Computed properties of NaAgB2H8 (P3m1)

NaAgB2H8 was built from LiAgB2H8 (P3m1; itself made from LiBH4 by substitution) by replacing Li by Na.

How was it computed?
PBEsol: plane-wave DFT (Quantum ESPRESSO), gave the structure
rSCAN: meta-GGA DFT (GPAW), at the PBEsol geometry

Computing times, on virtual CPUs of a shared server
Method | k-points | One run
PBEsol (Quantum ESPRESSO) | 7×7×3 | 4.6 min on 1 CPU
rSCAN (GPAW) | 7×7×3 | not given
One run is the wall time to compute the 12-atom cell from scratch, at fixed geometry with those k-points, plus any analysis of its bands, orbitals and charges, which differs between methods.

A machine-learned potential finds that this structure, once disturbed, distorts and gains at least 24 meV per atom.

Where are the atoms?
The crystal is trigonal (P3m1). Its primitive cell in POSCAR format:
NaAgB2H8
1.0
4.3567 0 0
-2.1783 3.773 0
0 0 8.1297
H Na B Ag
8 1 2 1
Direct
0.3333 0.6667 0.3959
0.6667 0.3333 0.8674
0.1772 0.3543 0.6003
0.6457 0.8228 0.6003
0.1772 0.8228 0.6003
0.8212 0.6424 0.0674
0.3576 0.1788 0.0674
0.8212 0.1788 0.0674
0.3333 0.6667 0.1277
0.3333 0.6667 0.5453
0.6667 0.3333 0.0206
0.6667 0.3333 0.63

Ag has 7 H at 1.93 to 2.19 Å.

What does the calculation predict?
Property | Method and value
Band gap (eV) | PBEsol gives 3.39, rSCAN gives 3.77
Formation energy (eV/atom) | PBEsol gives −0.102
Volume per atom (Å³) | PBEsol gives 11.14
Harmonic-mean electron mass (m_e) | PBEsol gives 0.662

In PBEsol the gap is direct; the conduction edge is mainly B s and Ag s. The machine-learned potential PET-MAD-S 1.6 has no result, as it relaxes the crystal to another structure.